Relaxed structures: HfTiC2

Films of HfTiC2 with (010) faces were cut to different thicknesses. Each has the bulk's composition, and bare surfaces. The in-plane lattice was held at the bulk's, and all atoms relaxed.

The (010) surface of HfTiC2 (Pmmn), 4.5 Å film, relaxed in PBE (Quantum ESPRESSO):
8
Lattice="6.3552 0 0 0 3.1832 0 0 0 15.2633" pbc="T T F"
C 0.739 0 6.542
C 4.028 0 6.531
Hf 2.386 1.592 6.514
Ti 5.561 1.592 6.649
Ti 0.794 0 8.615
Hf 3.969 0 8.75
C 2.327 1.592 8.733
C 5.617 1.592 8.721

The (010) surface of HfTiC2 (Pmmn), 6.8 Å film, relaxed in PBE (Quantum ESPRESSO):
12
Lattice="6.3552 0 0 0 3.1832 0 0 0 17.5266" pbc="T T F"
C 0.726 0 6.542
C 4.032 0 6.485
Hf 2.368 1.592 6.543
Ti 5.574 1.592 6.656
Ti 0.787 0 8.763
Hf 3.978 0 8.763
C 2.326 1.592 8.763
C 5.616 1.592 8.763
Ti 5.574 1.592 10.87
C 0.726 0 10.984
C 4.032 0 11.042
Hf 2.368 1.592 10.984

The (010) surface of HfTiC2 (Pmmn), 9.1 Å film, relaxed in PBE (Quantum ESPRESSO):
16
Lattice="6.3552 0 0 0 3.1832 0 0 0 19.7898" pbc="T T F"
C 0.728 0 6.522
C 4.039 0 6.471
Hf 2.373 1.592 6.539
Ti 5.581 1.592 6.67
C 2.33 1.592 8.746
Ti 0.783 0 8.789
Hf 3.992 0 8.785
C 5.623 1.592 8.783
C 0.732 0 11.007
C 4.025 0 11.044
Hf 2.363 1.592 11.005
Ti 5.572 1.592 11.001
Ti 0.775 0 13.12
Hf 3.982 0 13.251
C 2.316 1.592 13.319
C 5.627 1.592 13.268
